Relaxed structures: AlSb

One point defect at a time was put into strained AlSb: Al vacancy; Sb vacancy; Al-on-Sb antisite. The perfect cell has 36 atoms. Its lattice was held, and the atoms relaxed.

AlSb (P3m1), under +1% of biaxial strain in the (0001) plane, relaxed in PBE (VASP):
{"group": "P3m1", "cell": {"a": 4.438, "c": 7.202}, "sites": [["Al", "1b", "1/3", "2/3", 0.0005], ["Al", "1c", "2/3", "1/3", 0.5006], ["Sb", "1b", "1/3", "2/3", 0.6243], ["Sb", "1c", "2/3", "1/3", 0.1244]]}

A neutral Al vacancy in AlSb (P3m1), under +1% of biaxial strain in the (0001) plane, 36-atom cell, spin-polarized, relaxed in PBE (VASP):
{"group": "R3m", "cell": {"a": 13.314, "c": 21.606}, "sites": [["Al", "3a", 0, 0, 0.0547], ["Al", "3a", 0, 0, 0.3881], ["Al", "9b", 0.2114, 0.1057, 0.5576], ["Al", "9b", 0.2217, 0.4433, 0.5541], ["Al", "9b", 0.2222, 0.4443, 0.8885], ["Al", "18c", 0.0025, 0.3355, 0.3885], ["Sb", "3a", 0, 0, 0.2628], ["Sb", "3a", 0, 0, 0.6131], ["Sb", "3a", 0, 0, 0.9293], ["Sb", "9b", 0.2151, 0.1076, 0.7623], ["Sb", "9b", 0.2207, 0.1103, 0.4313], ["Sb", "9b", 0.2222, 0.1111, 0.0964], ["Sb", "18c", 0.0014, 0.3339, 0.2629]]}

A neutral Sb vacancy in AlSb (P3m1), under +1% of biaxial strain in the (0001) plane, 36-atom cell, spin-polarized, relaxed in PBE (VASP):
{"group": "R3m", "cell": {"a": 13.314, "c": 21.606}, "sites": [["Al", "3a", 0, 0, 0.0561], ["Al", "3a", 0, 0, 0.3915], ["Al", "3a", 0, 0, 0.6904], ["Al", "9b", 0.2131, 0.1065, 0.564], ["Al", "9b", 0.2184, 0.1092, 0.8848], ["Al", "9b", 0.2204, 0.1102, 0.2228], ["Al", "18c", 0.0013, 0.3342, 0.0574], ["Sb", "3a", 0, 0, 0.2662], ["Sb", "3a", 0, 0, 0.9302], ["Sb", "9b", 0.2126, 0.1063, 0.7567], ["Sb", "9b", 0.2197, 0.1098, 0.4362], ["Sb", "9b", 0.2218, 0.1109, 0.0978], ["Sb", "18c", 0.0032, 0.3352, 0.5978]]}

A neutral Al-on-Sb antisite in AlSb (P3m1), under +1% of biaxial strain in the (0001) plane, 36-atom cell, spin-polarized, relaxed in PBE (VASP):
{"group": "R3m", "cell": {"a": 13.314, "c": 21.606}, "sites": [["Al", "3a", 0, 0, 0.0562], ["Al", "3a", 0, 0, 0.3887], ["Al", "3a", 0, 0, 0.599], ["Al", "3a", 0, 0, 0.7178], ["Al", "9b", 0.2146, 0.1073, 0.5548], ["Al", "9b", 0.2219, 0.4439, 0.5565], ["Al", "9b", 0.2221, 0.4442, 0.8891], ["Al", "18c", 0.0019, 0.3345, 0.3892], ["Sb", "3a", 0, 0, 0.2635], ["Sb", "3a", 0, 0, 0.9308], ["Sb", "9b", 0.2204, 0.1102, 0.7647], ["Sb", "9b", 0.2217, 0.4434, 0.0963], ["Sb", "9b", 0.2221, 0.4441, 0.7638], ["Sb", "18c", 0.0025, 0.3351, 0.2638]]}
